Crystal record: BaCuBiSe3 (P21/m)

The starting structure is a calculated one from the Alexandria database (agm005025178).

Method
The geometry is from PBEsol (our DFT code, 420 eV cutoff) under symmetry constraints. Single-point runs followed with the hybrid HSE06 (VASP). Values from the machine-learned potential PET-MAD-S 1.6 and r2SCAN (our DFT code) follow a separate relaxation.

Computing times, on virtual CPUs of a shared AMD EPYC server
Method | k-points | One run
PBEsol (our DFT code) | 3×7×3 | 65 s on 1 CPU
r2SCAN (our DFT code) | 3×7×3 | 99 s on 1 CPU
HSEsol (our DFT code) | 2×4×2 | 71 s on 2 CPUs
HSE06 (VASP) | 2×4×2 | not given
PET-MAD-S 1.6 | n/a | under 1 s on 1 CPU
One run is the wall time to compute the 12-atom cell from scratch, at fixed geometry with those k-points, plus any analysis of its bands, orbitals and charges, which differs between methods.

Spin-orbit coupling is left out of the properties listed below, though the crystal holds Bi.

Structure
data_BaCuBiSe3
_symmetry_space_group_name_H-M 'P21/m'
_symmetry_Int_Tables_number 11
_cell_length_a 8.911
_cell_length_b 4.155
_cell_length_c 9.073
_cell_angle_alpha 90
_cell_angle_beta 103.63
_cell_angle_gamma 90
loop_
_atom_site_label
_atom_site_fract_x
_atom_site_fract_y
_atom_site_fract_z
Cu1 0.073 0.75 0.5805
Se1 0.8904 0.25 0.1353
Se2 0.4393 0.25 0.1747
Se3 0.2071 0.25 0.519
Ba1 0.1787 0.75 0.2441
Bi1 0.3339 0.25 0.8425

Bi has 6 Se at 2.89 to 2.94 Å.

Properties
Band gap (eV): PBEsol gives 0.60, HSE06 gives 1.58, r2SCAN gives 0.83
Formation energy (eV/atom): PBEsol gives −0.897, PET-MAD-S 1.6 gives −1.040, r2SCAN gives −1.032
Volume per atom (Å³): PBEsol gives 27.21, PET-MAD-S 1.6 gives 28.38, r2SCAN gives 28.30
Bulk modulus (GPa): PBEsol gives 43, PET-MAD-S 1.6 gives 40
Harmonic-mean electron mass (m_e): PBEsol gives 0.264, r2SCAN gives 0.308
Shear modulus (GPa): PBEsol gives 23, PET-MAD-S 1.6 gives 21

In PBEsol the gap is nearly direct; the valence edge is mainly Se p and Cu d; the conduction edge is mainly Bi p.

Stability
At 0 K, PBEsol finds no imaginary vibration at the zone centre.